Relaxed structures: In4As3Sb

In In4As3Sb, one As atom in 12 (site 2 of 2) was replaced by Si, P or Sn. All runs used one cell of 32 atoms, in which the atoms and the lattice relaxed.

In4As3Sb (I-42m), relaxed in r2SCAN (VASP):
{"group": "I-42m", "cell": {"a": 6.235, "c": 12.398}, "sites": [["As", "2b", 0, 0, 0.5], ["As", "4d", 0, 0.5, 0.25], ["In", "8i", 0.2389, 0.2389, 0.3709], ["Sb", "2a", 0, 0, 0]]}

In4As3Sb (I-42m), relaxed in N12 (VASP):
{"group": "I-42m", "cell": {"a": 6.207, "c": 12.337}, "sites": [["As", "2b", 0, 0, 0.5], ["As", "4d", 0, 0.5, 0.25], ["In", "8i", 0.2389, 0.2389, 0.3709], ["Sb", "2a", 0, 0, 0]]}

Si substituting for As (site 2 of 2) in In4As3Sb (I-42m), 1 in 12, relaxed in r2SCAN (VASP):
{"group": "I-4", "cell": {"a": 8.768, "c": 24.98}, "sites": [["As", "2a", 0, 0, 0], ["As", "2b", 0, 0, 0.5], ["As", "2c", 0, 0.5, 0.25], ["As", "4e", 0, 0, 0.2512], ["As", "4f", 0, 0.5, 0.5012], ["As", "8g", 0.2483, 0.7502, 0.375], ["In", "8g", 0.0106, 0.7513, 0.9387], ["In", "8g", 0.0109, 0.7485, 0.4402], ["In", "8g", 0.0109, 0.2484, 0.1899], ["In", "8g", 0.0125, 0.2575, 0.691], ["Sb", "8g", 0.2481, 0.2486, 0.3746], ["Si", "2d", 0, 0.5, 0.75]]}

Si substituting for As (site 2 of 2) in In4As3Sb (I-42m), 1 in 12, relaxed in PBEsol (VASP):
{"group": "I-4", "cell": {"a": 8.736, "c": 24.89}, "sites": [["As", "2a", 0, 0, 0], ["As", "2b", 0, 0, 0.5], ["As", "2c", 0, 0.5, 0.25], ["As", "4e", 0, 0, 0.2513], ["As", "4f", 0, 0.5, 0.5014], ["As", "8g", 0.2482, 0.7502, 0.375], ["In", "8g", 0.0105, 0.7515, 0.9386], ["In", "8g", 0.0108, 0.7483, 0.4403], ["In", "8g", 0.0109, 0.2483, 0.19], ["In", "8g", 0.0124, 0.2574, 0.691], ["Sb", "8g", 0.2479, 0.2486, 0.3745], ["Si", "2d", 0, 0.5, 0.75]]}

Si substituting for As (site 2 of 2) in In4As3Sb (I-42m), 1 in 12, relaxed in N12 (VASP):
{"group": "I-4", "cell": {"a": 8.729, "c": 24.87}, "sites": [["As", "2a", 0, 0, 0], ["As", "2b", 0, 0, 0.5], ["As", "2c", 0, 0.5, 0.25], ["As", "4e", 0, 0, 0.2512], ["As", "4f", 0, 0.5, 0.5012], ["As", "8g", 0.2484, 0.7506, 0.3749], ["In", "8g", 0.0109, 0.7513, 0.9387], ["In", "8g", 0.011, 0.7486, 0.4401], ["In", "8g", 0.011, 0.2483, 0.1899], ["In", "8g", 0.0121, 0.2577, 0.6912], ["Sb", "8g", 0.2483, 0.2486, 0.3746], ["Si", "2d", 0, 0.5, 0.75]]}

P substituting for As (site 2 of 2) in In4As3Sb (I-42m), 1 in 12, relaxed in r2SCAN (VASP):
{"group": "I-4", "cell": {"a": 8.793, "c": 24.756}, "sites": [["As", "2a", 0, 0, 0], ["As", "2b", 0, 0, 0.5], ["As", "2c", 0, 0.5, 0.25], ["As", "4e", 0, 0, 0.2502], ["As", "4f", 0, 0.5, 0.0011], ["As", "8g", 0.2482, 0.2516, 0.6256], ["In", "8g", 0.0103, 0.2554, 0.6911], ["In", "8g", 0.011, 0.7493, 0.9399], ["In", "8g", 0.0112, 0.2495, 0.1895], ["In", "8g", 0.0115, 0.7515, 0.4387], ["P", "2d", 0, 0.5, 0.75], ["Sb", "8g", 0.249, 0.7491, 0.6254]]}

P substituting for As (site 2 of 2) in In4As3Sb (I-42m), 1 in 12, relaxed in PBEsol (VASP):
{"group": "I-4", "cell": {"a": 8.767, "c": 24.631}, "sites": [["As", "2a", 0, 0, 0], ["As", "2b", 0, 0, 0.5], ["As", "2c", 0, 0.5, 0.25], ["As", "4e", 0, 0, 0.2502], ["As", "4f", 0, 0.5, 0.0012], ["As", "8g", 0.2481, 0.2517, 0.6257], ["In", "8g", 0.0101, 0.2557, 0.6912], ["In", "8g", 0.0109, 0.7492, 0.9399], ["In", "8g", 0.0112, 0.2495, 0.1895], ["In", "8g", 0.0115, 0.7515, 0.4387], ["P", "2d", 0, 0.5, 0.75], ["Sb", "8g", 0.249, 0.749, 0.6254]]}

P substituting for As (site 2 of 2) in In4As3Sb (I-42m), 1 in 12, relaxed in N12 (VASP):
{"group": "I-4", "cell": {"a": 8.753, "c": 24.625}, "sites": [["As", "2a", 0, 0, 0], ["As", "2b", 0, 0, 0.5], ["As", "2c", 0, 0.5, 0.25], ["As", "4e", 0, 0, 0.2502], ["As", "4f", 0, 0.5, 0.0012], ["As", "8g", 0.2479, 0.252, 0.6257], ["In", "8g", 0.0101, 0.2562, 0.6914], ["In", "8g", 0.0108, 0.7491, 0.9399], ["In", "8g", 0.0113, 0.2494, 0.1895], ["In", "8g", 0.0119, 0.7516, 0.4386], ["P", "2d", 0, 0.5, 0.75], ["Sb", "8g", 0.249, 0.7492, 0.6255]]}

Sn substituting for As (site 2 of 2) in In4As3Sb (I-42m), 1 in 12, spin-polarized, relaxed in r2SCAN (VASP):
{"group": "I-4", "cell": {"a": 8.808, "c": 25.187}, "sites": [["As", "2a", 0, 0, 0], ["As", "2b", 0, 0, 0.5], ["As", "2c", 0, 0.5, 0.25], ["As", "4e", 0, 0, 0.2504], ["As", "4f", 0, 0.5, 0.5038], ["As", "8g", 0.2449, 0.7451, 0.3766], ["In", "8g", 0.0101, 0.7452, 0.4424], ["In", "8g", 0.0106, 0.2504, 0.1901], ["In", "8g", 0.011, 0.7531, 0.9383], ["In", "8g", 0.0134, 0.2426, 0.6856], ["Sb", "8g", 0.246, 0.2526, 0.376], ["Sn", "2d", 0, 0.5, 0.75]]}

Sn substituting for As (site 2 of 2) in In4As3Sb (I-42m), 1 in 12, spin-polarized, relaxed in PBEsol (VASP):
{"group": "I-4", "cell": {"a": 8.774, "c": 25.018}, "sites": [["As", "2a", 0, 0, 0], ["As", "2b", 0, 0, 0.5], ["As", "2c", 0, 0.5, 0.25], ["As", "4e", 0, 0, 0.2505], ["As", "4f", 0, 0.5, 0.504], ["As", "8g", 0.2447, 0.745, 0.3765], ["In", "8g", 0.0099, 0.745, 0.4424], ["In", "8g", 0.0105, 0.2502, 0.1901], ["In", "8g", 0.0108, 0.7533, 0.9381], ["In", "8g", 0.0136, 0.2428, 0.6858], ["Sb", "8g", 0.2458, 0.2523, 0.3758], ["Sn", "2d", 0, 0.5, 0.75]]}

Sn substituting for As (site 2 of 2) in In4As3Sb (I-42m), 1 in 12, spin-polarized, relaxed in N12 (VASP):
{"group": "I-4", "cell": {"a": 8.773, "c": 25.076}, "sites": [["As", "2a", 0, 0, 0], ["As", "2b", 0, 0, 0.5], ["As", "2c", 0, 0.5, 0.25], ["As", "4e", 0, 0, 0.2503], ["As", "4f", 0, 0.5, 0.5037], ["As", "8g", 0.245, 0.7451, 0.3766], ["In", "8g", 0.0101, 0.7452, 0.4423], ["In", "8g", 0.0105, 0.2506, 0.19], ["In", "8g", 0.0111, 0.7529, 0.9384], ["In", "8g", 0.0134, 0.2414, 0.6853], ["Sb", "8g", 0.2461, 0.2526, 0.3761], ["Sn", "2d", 0, 0.5, 0.75]]}
